Crystal record: Ta2MoIr (P4/mmm)

Ta2MoIr was modelled from Ta2MoRu (P4/mmm; itself made from TaRu by substitution) by replacing Ru by Ir.

The DFT code relaxed the cell in PBEsol, with the DFT code's soft PAW datasets, plane waves to 420 eV, Gaussian smearing of 0.1 eV. A copy was also relaxed with the machine-learned potential PET-MAD-S 1.6.

Computing times, on virtual CPUs of a shared Intel Xeon (Granite Rapids) server
Method | k-points | One run
PBEsol | 8×8×11 | 21 s on 1 CPU
r2SCAN | 8×8×11 | 67 s on 1 CPU
PET-MAD-S 1.6 | n/a | under 1 s on 1 CPU
One run is the wall time to compute the 4-atom cell from scratch, at fixed geometry with those k-points, plus any analysis of its bands, orbitals and charges, which differs between methods.

A machine-learned potential finds that this structure, once disturbed, distorts and gains at least 10 meV per atom. The plasma energy is the unscreened one, from the bands' slopes on the Fermi surface, which was sampled on a fine grid of its own, and not on the k-mesh. It is not the plasmon's energy, which is shifted by transitions between bands. Among metals that have been measured, Drude fits to optical data mostly come within 10% of such values for simple and noble metals. They are up to about 40% lower for transition metals and their compounds, and lower still for strongly correlated ones. The mean over directions is a root mean square. Spin-orbit coupling can matter with Ir and Ta: in tests on metals with 5d elements, it lowered the plasma energy by 5% typically and 17% at most. The product ρλ of resistivity and mean free path follows from the Fermi surface alone, which was sampled on a fine grid of its own, and not on the k-mesh. It assumes one mean free path λ for all electrons, and gives neither ρ nor λ by itself. The smaller it is, the less resistivity a thin film's or wire's surfaces add. As a guide to real films it is rough: among metals that have been measured, fits to resistivity against thickness match it for some, and are larger for most, at times tenfold. The mean over directions is a harmonic one. Spin-orbit coupling can matter with Ir and Ta: in tests on W and Pt, it raised ρλ by 10 to 25%.

The crystal is tetragonal (P4/mmm). Its primitive cell in JSON:
{"lattice_angstrom": [[4.425, 0.0, 0.0], [0.0, 4.425, 0.0], [0.0, 0.0, 3.2816]], "species": ["Mo", "Ir", "Ta", "Ta"], "fractional": [[0.0, 0.0, 0.0], [0.5, 0.5, 0.0], [0.0, 0.5, 0.5], [0.5, 0.0, 0.5]]}

At 0 K, PBEsol finds no imaginary vibration at the zone centre, though PET-MAD-S 1.6 finds it unstable, with imaginary vibration in a supercell of 64 atoms (down to 54i cm⁻¹).

Property | PBEsol | PET-MAD-S 1.6
Formation energy (eV/atom) | −0.389 | −0.483
Volume per atom (Å³) | 16.06 | 16.21
Drude plasma energy (mean over directions), in eV | 5.41 | n/a
Resistivity times mean free path, ρλ (mean over directions), in 10⁻¹⁶ Ω m² | 9.9 | n/a

It has no band gap in PBEsol, and the states at the Fermi level are mainly Ta d and Ir d.